Relaxed structures: Al2SeS

One point defect at a time was put into Al2SeS: Al-on-S antisite; Se vacancy; Se interstitial. The perfect cell has 32 atoms. Its lattice was held, and the atoms relaxed.

A neutral Al-on-S antisite in Al2SeS (P-6m2), 32-atom cell, spin-polarized, relaxed in PBE+D3(BJ) (GPAW):
{"group": "P3m1", "cell": {"a": 7.277, "c": 16.01}, "sites": [["Al", "1a", 0, 0, 0.4167], ["Al", "1a", 0, 0, 0.5766], ["Al", "1a", 0, 0, 0.9605], ["Al", "1b", "1/3", "2/3", 0.0764], ["Al", "1b", "1/3", "2/3", 0.9157], ["Al", "3d", 0.3694, 0.1847, 0.0789], ["Al", "3d", 0.3912, 0.1956, 0.9209], ["Al", "3d", 0.5011, 0.0022, 0.4169], ["Al", "3d", 0.5012, 0.0024, 0.5771], ["S", "1a", 0, 0, 0.1147], ["S", "3d", 0.0037, 0.5018, 0.8451], ["S", "3d", 0.0084, 0.5042, 0.1493], ["Se", "1b", "1/3", "2/3", 0.3426], ["Se", "1b", "1/3", "2/3", 0.6513], ["Se", "3d", 0.332, 0.166, 0.6536], ["Se", "3d", 0.3326, 0.1663, 0.34]]}

A neutral Se interstitial in Al2SeS (P-6m2), 32-atom cell, relaxed in PBE+D3(BJ) (GPAW):
{"group": "Amm2", "cell": {"a": 16.01, "b": 7.277, "c": 12.605}, "sites": [["Al", "4c", 0.0826, 0, 0.0022], ["Al", "4c", 0.1346, 0, 0.5035], ["Al", "4c", 0.4199, 0, 0.3312], ["Al", "4c", 0.4209, 0, 0.8299], ["Al", "8f", 0.0801, 0.2421, 0.238], ["Al", "8f", 0.4201, 0.2496, 0.0839], ["S", "4c", 0.1335, 0, 0.8269], ["S", "4c", 0.1523, 0, 0.3264], ["S", "8f", 0.1667, 0.2259, 0.0851], ["Se", "2a", 0, 0, 0.5738], ["Se", "4c", 0.3448, 0, 0.499], ["Se", "4c", 0.3471, 0, 0.9973], ["Se", "8f", 0.3433, 0.2499, 0.7496]]}
